Computed properties of SbVSe4 (P2/m)

The starting structure is that of TiSe2 (P-3m1), with Ti replaced by equal parts of Sb and V in one ordered arrangement.

Method
The geometry is from PBE+D3(BJ) (GPAW, 550 eV cutoff) under symmetry constraints.

Computing times, on virtual CPUs of a shared server
Method | k-points | One run
PBE+D3(BJ) (GPAW) | 6×10×7 | 3.8 min on 8 CPUs
One run is the wall time to compute the 6-atom cell from scratch, at fixed geometry with those k-points, plus any analysis of its bands, orbitals and charges, which differs between methods.

The density of states is a broadened average over interpolated bands, and can be 20% or more from the value at the Fermi level itself. Bulk SbVSe4 was computed with parallel spins. At its relaxed geometry under PBE+D3(BJ), one antiparallel start ends within 15 meV per magnetic atom, so the true order is left open.

Properties
Method | Formation energy (eV/atom) | Spin moment per atom (μB) | Volume per atom (Å³) | Density of states at E_F (states/eV per atom)
PBE+D3(BJ) | −0.395 | 0.10 | 22.45 | 0.60

It has no band gap in PBE+D3(BJ), and the states at the Fermi level are mainly V d and Se p.

Structure
The crystal is monoclinic, P2/m (No. 10), with a = 5.600 Å, b = 3.598 Å, c = 6.690 Å, β = 92.3°. Its sites are V 1a (0, 0, 0); Se 2n (0.741, 1/2, 0.144), 2m (0.274, 0, 0.300); Sb 1f (0, 1/2, 1/2).